Relaxed structures: Sc2AlN3

Biaxial strain was applied to Sc2AlN3 in the (110) plane. Positive strain is tensile. Indices refer to the conventional cell of the ordered crystal (I4/mmm). On the cubic axes of the simpler crystal in which Al and Sc aren't told apart, (110) is of the type {100}. The atoms and the rest of the lattice relaxed, so that the only stress is the imposed one.

Sc2AlN3 (I4/mmm), -2.4% biaxial strain in the (110) plane, relaxed in PBE (Quantum ESPRESSO):
{"group": "Fmmm", "cell": {"a": 4.314, "b": 4.491, "c": 12.755}, "sites": [["Al", "4a", 0, 0, 0], ["N", "4b", 0, 0, 0.5], ["N", "8i", 0, 0, 0.1595], ["Sc", "8i", 0, 0, 0.3366]]}

Sc2AlN3 (I4/mmm), -1.2% biaxial strain in the (110) plane, relaxed in PBE (Quantum ESPRESSO):
{"group": "Fmmm", "cell": {"a": 4.367, "b": 4.454, "c": 12.912}, "sites": [["Al", "4a", 0, 0, 0], ["N", "4b", 0, 0, 0.5], ["N", "8i", 0, 0, 0.1595], ["Sc", "8i", 0, 0, 0.337]]}

Sc2AlN3 (I4/mmm), +1.2% biaxial strain in the (110) plane, relaxed in PBE (Quantum ESPRESSO):
{"group": "Fmmm", "cell": {"a": 4.388, "b": 4.473, "c": 13.225}, "sites": [["Al", "4a", 0, 0, 0], ["N", "4b", 0, 0, 0.5], ["N", "8i", 0, 0, 0.1592], ["Sc", "8i", 0, 0, 0.338]]}

Sc2AlN3 (I4/mmm), +2.4% biaxial strain in the (110) plane, relaxed in PBE (Quantum ESPRESSO):
{"group": "Fmmm", "cell": {"a": 4.358, "b": 4.526, "c": 13.382}, "sites": [["Al", "4a", 0, 0, 0], ["N", "4b", 0, 0, 0.5], ["N", "8i", 0, 0, 0.1589], ["Sc", "8i", 0, 0, 0.3386]]}

Sc2AlN3 (I4/mmm), +2.4% biaxial strain in the (110) plane, other dimensions held, relaxed in PBE (Quantum ESPRESSO):
{"group": "Fmmm", "cell": {"a": 4.42, "b": 4.526, "c": 13.382}, "sites": [["Al", "4a", 0, 0, 0], ["N", "4b", 0, 0, 0.5], ["N", "8i", 0, 0, 0.1586], ["Sc", "8i", 0, 0, 0.3389]]}
